Crystal record: Tl2AgSb (Amm2)

Tl2AgSb was modelled from In2AuSb (Amm2) by replacing Au by Ag, then replacing In by Tl.

The geometry is from PBEsol (VASP, 520 eV cutoff) under symmetry constraints. Single-point runs followed with the hybrid HSE06 (VASP). Values from the machine-learned potential PET-MAD-S 1.6 and r2SCAN (VASP) follow a separate relaxation.

Computing times, on virtual CPUs of a shared Intel Xeon server
Method | k-points | One run
PBEsol (VASP) | 9×9×9 | 2.7 min on 2 CPUs
MS-PBEl (VASP) | 9×9×9 | 4.5 min on 2 CPUs
r2SCAN (VASP) | 9×9×9 | 1.8 min on 6 CPUs
HSE06 (VASP) | 8×8×8 | 52 min on 16 CPUs
RPA@r2SCAN (VASP) | n/a | 2.8 h on 16 CPUs
PET-MAD-S 1.6 | n/a | under 1 s on 1 CPU
One run is the wall time to compute the 4-atom cell from scratch, at fixed geometry with those k-points, plus any analysis of its bands, orbitals and charges, which differs between methods. HSE06 (VASP) takes its exact exchange from every second k-point along each axis. The RPA's time for a cell covers about twenty starts of its program, on the primitive cell and several k-meshes, which count as one run.

The cell's proportions changed by 32% as it relaxed. The Fermi velocity is from interpolated bands, which at times puts it 10 to 20% too low. HSE06 tends to make a metal's bands too wide and its moments too large, so a GGA is often nearer to measurement. The density of states is a broadened average over interpolated bands, and can be 20% or more from the value at the Fermi level itself.

The crystal is orthorhombic (Amm2). Its primitive cell in POSCAR format:
Tl2AgSb
1.0
4.6807 0 0
0 2.9225 4.0479
0 -2.9225 4.0479
Tl Sb Ag
2 1 1
Direct
0 0.5258 0.5258
0.5 0.2066 0.2066
0.5 0.807 0.807
0 0.9802 0.9802

Formation energy (eV/atom): PBEsol gives 0.095, PET-MAD-S 1.6 gives 0.040, r2SCAN gives 0.062
Volume per atom (Å³): PBEsol gives 27.69, PET-MAD-S 1.6 gives 29.34, r2SCAN gives 29.22
Bulk modulus (GPa): PET-MAD-S 1.6 gives 26
Density of states at E_F (states/eV per atom): PBEsol gives 0.33, HSE06 gives 0.25, r2SCAN gives 0.30
Mean Fermi velocity (10⁵ m/s): PBEsol gives 7.8, HSE06 gives 9.8, r2SCAN gives 7.7

It has no band gap in PBEsol. It has none in HSE06 either.

At 0 K, PET-MAD-S 1.6 finds a vibration that is very soft or unstable. In PBEsol it is unstable against its elements. The RPA's numerical error is about 5 meV per atom in a crystal with a clear gap and 15 in one without, or at times three times that, so it doesn't resolve smaller differences. In RPA@r2SCAN (VASP), at the PBEsol geometry and so with some strain energy, this crystal's formation energy from the elements is 0.118 eV/atom.